Relaxed structures: Y2In3

In Y2In3, one In atom in 18 (11-fold site) was replaced by Ga or Cd. All runs used one cell of 30 atoms, in which the atoms and the lattice relaxed.

Y2In3 (Fdd2), relaxed in r2SCAN:
{"group": "Fdd2", "cell": {"a": 10.809, "b": 15.555, "c": 6.226}, "sites": [["In", "8a", 0, 0, 0.1348], ["In", "16b", 0.0649, 0.1149, 0.5093], ["Y", "16b", 0.069, 0.1971, 0.9987]]}

Y2In3 (Fdd2), relaxed in PBEsol:
{"group": "Fdd2", "cell": {"a": 10.691, "b": 15.364, "c": 6.152}, "sites": [["In", "8a", 0, 0, 0.131], ["In", "16b", 0.0641, 0.114, 0.5111], ["Y", "16b", 0.0672, 0.1971, 0.9988]]}

Y2In3 (Fdd2), relaxed in HSE06:
{"group": "Fdd2", "cell": {"a": 10.826, "b": 15.562, "c": 6.228}, "sites": [["In", "8a", 0, 0, 0.1347], ["In", "16b", 0.0646, 0.1148, 0.5091], ["Y", "16b", 0.0685, 0.1969, 0.9989]]}

Ga substituting for In (11-fold site) in Y2In3 (Fdd2), 1 in 18, relaxed in r2SCAN:
30
Lattice="-5.3694 -7.7553 -0.0015 -5.3974 7.7746 -0.0055 -5.3895 0.0121 -9.2981" pbc="T T T"
Y -10.045 4.723 -9.288
Y -11.51 -4.705 -9.228
In -8.067 -3.851 -8.568
In -12.769 -2.029 -7.834
In -8.778 2.095 -7.805
Y -7.285 -0.753 -7.697
Y -14.303 0.875 -7.684
In -10.753 0.006 -7.02
In -10.063 5.94 -6.256
Y -10.056 -3.085 -6.204
Ga -6.116 1.85 -6.248
Y -11.519 3.057 -6.192
In -8.015 3.88 -5.532
In -8.779 -5.634 -4.703
In -7.39 -2.121 -4.714
Y -8.779 0.845 -4.657
Y -12.717 -0.794 -4.644
In -5.43 0.047 -4.072
In -6.066 -5.966 -3.155
In -10.056 -1.775 -3.165
Y -4.625 -3.046 -3.112
Y -6.132 3.061 -3.111
In -8.05 -3.869 -2.358
Y -7.313 -0.786 -1.568
Y -3.465 0.814 -1.562
In -8.782 2.126 -1.607
In -7.386 5.679 -1.612
In -10.765 0.017 -0.851
In -4.678 -1.779 -0.056
In -6.103 1.79 -0.041

Ga substituting for In (11-fold site) in Y2In3 (Fdd2), 1 in 18, relaxed in PBEsol:
30
Lattice="-5.3085 -7.6588 -0.0003 -5.3418 7.6819 -0.0046 -5.3294 0.0141 -9.1913" pbc="T T T"
Y -9.958 4.668 -9.183
Y -11.358 -4.646 -9.122
In -7.972 -3.798 -8.442
In -12.638 -2.016 -7.755
In -8.673 2.089 -7.725
Y -7.219 -0.739 -7.609
Y -14.131 0.869 -7.595
In -10.636 0.009 -6.914
Ga -6.044 1.821 -6.186
In -9.964 5.882 -6.196
Y -9.968 -3.042 -6.134
Y -11.372 3.021 -6.119
In -7.936 3.838 -5.438
In -8.672 -5.541 -4.658
In -7.32 -2.112 -4.672
Y -12.6 -0.777 -4.589
Y -8.664 0.836 -4.602
In -5.367 0.046 -4.006
In -5.989 -5.904 -3.128
Y -4.597 -3.003 -3.076
In -9.955 -1.737 -3.141
Y -6.045 3.025 -3.073
In -7.959 -3.818 -2.3
Y -7.249 -0.771 -1.553
In -8.677 2.123 -1.598
In -7.318 5.595 -1.605
Y -3.412 0.804 -1.546
In -10.645 0.019 -0.822
In -4.633 -1.743 -0.062
In -6.03 1.755 -0.047

Ga substituting for In (11-fold site) in Y2In3 (Fdd2), 1 in 18, relaxed in HSE06:
30
Lattice="-5.373 -7.7571 -0.0015 -5.4123 7.7843 -0.0045 -5.3979 0.0154 -9.3033" pbc="T T T"
Y -10.074 4.738 -9.295
Y -11.516 -4.707 -9.237
In -8.078 -3.849 -8.569
In -12.792 -2.03 -7.838
In -8.79 2.107 -7.808
Y -7.301 -0.75 -7.705
Y -14.32 0.883 -7.69
In -10.772 0.013 -7.024
In -10.089 5.952 -6.257
Y -10.077 -3.074 -6.209
Ga -6.123 1.858 -6.246
Y -11.533 3.063 -6.196
In -8.036 3.891 -5.528
In -8.784 -5.627 -4.706
In -7.405 -2.121 -4.717
Y -8.79 0.852 -4.661
Y -12.743 -0.787 -4.647
In -5.438 0.049 -4.073
In -6.069 -5.966 -3.156
In -10.075 -1.769 -3.164
Y -4.64 -3.04 -3.115
Y -6.137 3.061 -3.115
In -8.061 -3.865 -2.355
Y -7.329 -0.78 -1.569
Y -3.467 0.818 -1.563
In -8.792 2.139 -1.608
In -7.408 5.683 -1.613
In -10.782 0.025 -0.852
In -4.689 -1.776 -0.052
In -6.109 1.796 -0.037

Cd substituting for In (11-fold site) in Y2In3 (Fdd2), 1 in 18, relaxed in r2SCAN:
30
Lattice="-5.4043 -7.7766 0.0061 -5.3887 7.7658 0.0062 -5.3859 -0.0055 -9.3414" pbc="T T T"
Y -11.536 -4.714 -9.326
Y -10.026 4.69 -9.326
In -8.095 -3.896 -8.627
In -12.784 -2.112 -7.838
Y -7.33 -0.838 -7.764
Y -14.239 0.81 -7.755
In -8.759 2.079 -7.823
In -10.787 -0.01 -7.053
Cd -6.075 1.802 -6.3
In -10.07 5.958 -6.276
Y -10.039 -3.063 -6.218
Y -11.533 3.044 -6.21
In -8.072 3.868 -5.509
In -8.824 -5.676 -4.735
In -7.386 -2.111 -4.729
Y -8.836 0.818 -4.651
Y -12.743 -0.84 -4.647
In -5.414 0.006 -3.996
In -6.11 -5.992 -3.168
In -10.081 -1.791 -3.16
Y -4.644 -3.066 -3.089
Y -6.141 3.062 -3.083
In -8.098 -3.897 -2.39
Y -3.455 0.817 -1.558
In -8.796 2.081 -1.599
In -7.38 5.673 -1.601
Y -7.339 -0.83 -1.549
In -10.796 -0.008 -0.816
In -4.695 -1.782 -0.048
In -6.092 1.775 -0.039

Cd substituting for In (11-fold site) in Y2In3 (Fdd2), 1 in 18, relaxed in PBEsol:
30
Lattice="-5.338 -7.6804 0.0057 -5.3327 7.6767 0.0045 -5.3266 -0.0012 -9.2278" pbc="T T T"
Y -11.383 -4.653 -9.209
Y -9.939 4.644 -9.215
In -8.003 -3.842 -8.494
In -12.65 -2.089 -7.76
Y -7.264 -0.819 -7.668
Y -14.066 0.807 -7.662
In -8.654 2.077 -7.742
In -10.663 -0.003 -6.946
Cd -6.004 1.772 -6.227
In -9.969 5.902 -6.213
Y -9.95 -3.021 -6.144
Y -11.383 3.014 -6.137
In -7.98 3.828 -5.422
In -8.709 -5.585 -4.69
In -7.314 -2.099 -4.683
Y -12.618 -0.82 -4.592
Y -8.716 0.815 -4.595
In -5.35 0.009 -3.935
In -6.028 -5.929 -3.14
Y -4.61 -3.025 -3.057
In -9.977 -1.752 -3.134
Y -6.052 3.024 -3.047
In -8.002 -3.844 -2.335
In -8.689 2.081 -1.592
In -7.311 5.592 -1.594
Y -7.272 -0.808 -1.537
Y -3.4 0.807 -1.541
In -10.675 -0.001 -0.791
In -4.65 -1.746 -0.058
In -6.017 1.745 -0.047

Cd substituting for In (11-fold site) in Y2In3 (Fdd2), 1 in 18, relaxed in HSE06:
30
Lattice="-5.4156 -7.7816 0.0071 -5.3981 7.7694 0.007 -5.3946 -0.0061 -9.3446" pbc="T T T"
Y -11.552 -4.719 -9.331
Y -10.047 4.693 -9.33
In -8.111 -3.9 -8.629
In -12.812 -2.118 -7.839
Y -7.351 -0.847 -7.769
Y -14.254 0.811 -7.759
In -8.771 2.081 -7.824
In -10.808 -0.011 -7.052
Cd -6.079 1.8 -6.305
In -10.093 5.963 -6.279
Y -10.063 -3.064 -6.223
Y -11.547 3.043 -6.213
In -8.092 3.871 -5.508
In -8.834 -5.677 -4.733
In -7.405 -2.116 -4.728
Y -8.848 0.822 -4.651
Y -12.773 -0.845 -4.648
In -5.425 0.005 -3.998
In -6.117 -5.998 -3.164
In -10.105 -1.791 -3.16
Y -4.659 -3.062 -3.089
Y -6.146 3.06 -3.084
In -8.115 -3.9 -2.387
Y -7.359 -0.831 -1.553
Y -3.457 0.817 -1.563
In -8.808 2.083 -1.595
In -7.394 5.672 -1.597
In -10.815 -0.01 -0.811
In -4.71 -1.781 -0.045
In -6.096 1.774 -0.037
